Computed properties of SrReF6 (Fm-3m)

The starting structure is a calculated one, made by putting other elements into a structure from the Materials Project or the Crystallography Open Database and relaxing it with the learned potential PET-OMat.

Our DFT code relaxed the cell in HSE06, with our DFT code's soft PAW datasets, plane waves to 420 eV, Gaussian smearing of 0.02 eV. A copy was also relaxed with r2SCAN (our DFT code).

Computing times, on virtual CPUs of a shared Intel Xeon server
Method | k-points | One run
HSE06 (our DFT code) | 5×5×5 | 80 s on 4 CPUs
r2SCAN (our DFT code) | 5×5×5 | 1.9 min on 1 CPU
r2SCAN+rVV10 (our DFT code) | 5×5×5 | 53 s on 1 CPU
HISS (our DFT code) | 3×3×3 | 1.8 min on 1 CPU
One run is the wall time to compute the 8-atom cell from scratch, at fixed geometry with those k-points, plus any analysis of its bands, orbitals and charges, which differs between methods.

Spin-orbit coupling is left out of the properties listed below, though the crystal holds Re. Bulk SrReF6 was computed with parallel spins. At its relaxed geometry under PBEsol, the lower of two antiparallel starts ends within 15 meV per magnetic atom, so the true order is left open.

The crystal is cubic (Fm-3m). Its primitive cell in JSON:
{"lattice_angstrom": [[0.0, 4.367, 4.367], [4.367, 0.0, 4.367], [4.367, 4.367, 0.0]], "species": ["F", "F", "F", "F", "F", "F", "Sr", "Re"], "fractional": [[0.7236, 0.2764, 0.2764], [0.2764, 0.7236, 0.7236], [0.2764, 0.7236, 0.2764], [0.7236, 0.2764, 0.7236], [0.2764, 0.2764, 0.7236], [0.7236, 0.7236, 0.2764], [0.0, 0.0, 0.0], [0.5, 0.5, 0.5]]}

At 0 K, PBEsol in our DFT code finds no imaginary vibration at the zone centre.

Property | Method and value
Band gap (eV) | HSE06 gives 4.08, r2SCAN gives 2.62
Formation energy (eV/atom) | HSE06 gives −3.001, r2SCAN gives −3.058
Spin moment per atom (μB) | HSE06 gives 0.38, r2SCAN gives 0.38
Volume per atom (Å³) | HSE06 gives 20.82, r2SCAN gives 20.78

Local-orbital LDA in the program SIESTA disagrees on the band gap, giving 1.21 eV. The hybrid HISS in our DFT code disagrees on the band gap, giving 5.25 eV.